Crystal record: Na2NiSe2 (Cmc21)

Na2NiSe2 was derived from Na2PtSe2 (Cmc21) by replacing Pt by Ni.

Structure relaxed by PBEsol in the program VASP. Also run on that structure: the hybrid HSE06 (VASP). Relaxed separately: the machine-learned potential MACE-MPA-0.

Computing times, on virtual CPUs of a shared Intel Xeon server
Method | k-points | One run
PBEsol (VASP) | 7×7×2 | not given
r2SCAN (GPAW) | 7×7×2 | 5.1 min on 8 CPUs
TASK (GPAW) | 7×7×2 | 6.1 min on 2 CPUs
LC-ωPBE (VASP) | 4×4×1 | not given
HSE06 (VASP) | 4×4×1 | not given
MACE-MPA-0 | n/a | under 1 s on 1 CPU
PBEsol+DMFT (w2dynamics) | 10×10×4 | not given
One run is the wall time to compute the 10-atom cell from scratch, at fixed geometry with those k-points, plus any analysis of its bands, orbitals and charges, which differs between methods. DMFT's k-points and times are for primitive cells, which can have fewer atoms, and one run covers its bands and all the iterations of its loop.

The properties listed below are for a state with no moment on Ni.

The crystal is orthorhombic (Cmc21). Its primitive cell in fractional coordinates:
a, b, c = 5.649, 5.649, 11.131 Å; α, β, γ = 90°, 90°, 143.91°
Na 0.9325 0.0675 0.0066
Na 0.0675 0.9325 0.5066
Na 0.673 0.327 0.2262
Na 0.327 0.673 0.7262
Se 0.9462 0.0538 0.2689
Se 0.0538 0.9462 0.7689
Se 0.7876 0.2124 0.4974
Se 0.2124 0.7876 0.9974
Ni 0.6335 0.3665 0.8828
Ni 0.3665 0.6335 0.3828

At 0 K, PBEsol finds no imaginary vibration at the zone centre.

Property | Method and value
Band gap (eV) | PBEsol gives 0.32, HSE06 gives 1.95
Formation energy (eV/atom) | PBEsol gives −0.720, MACE-MPA-0 gives −0.746
Volume per atom (Å³) | PBEsol gives 20.92, MACE-MPA-0 gives 21.76
Bulk modulus (GPa) | PBEsol gives 38, MACE-MPA-0 gives 32
Harmonic-mean electron mass (m_e) | PBEsol gives 0.599

In PBEsol the gap is indirect; the valence edge is mainly Ni d and Se p; the conduction edge is mainly Ni d and Se p. LC-ωPBE typically makes a semiconductor's gap 4.5 eV too wide. The hybrid LC-ωPBE in the program VASP disagrees on the band gap, giving 6.72 eV. TASK in the program GPAW disagrees on the harmonic-mean electron mass, giving 0.841 m_e. Dynamical mean-field theory (PBEsol+DMFT in w2dynamics; U = 8.5 eV and J = 0.93 eV on Ni d; a static U of 3 eV on Se p) describes the paramagnet at 600 K. Such results depend on U and J, and a gap is typically 0.6 eV off. The paramagnet is an insulator, whose states are 82% Ni d just below the gap and 37% just above. It has a gap of about 0.6 eV and no large unscreened d moment.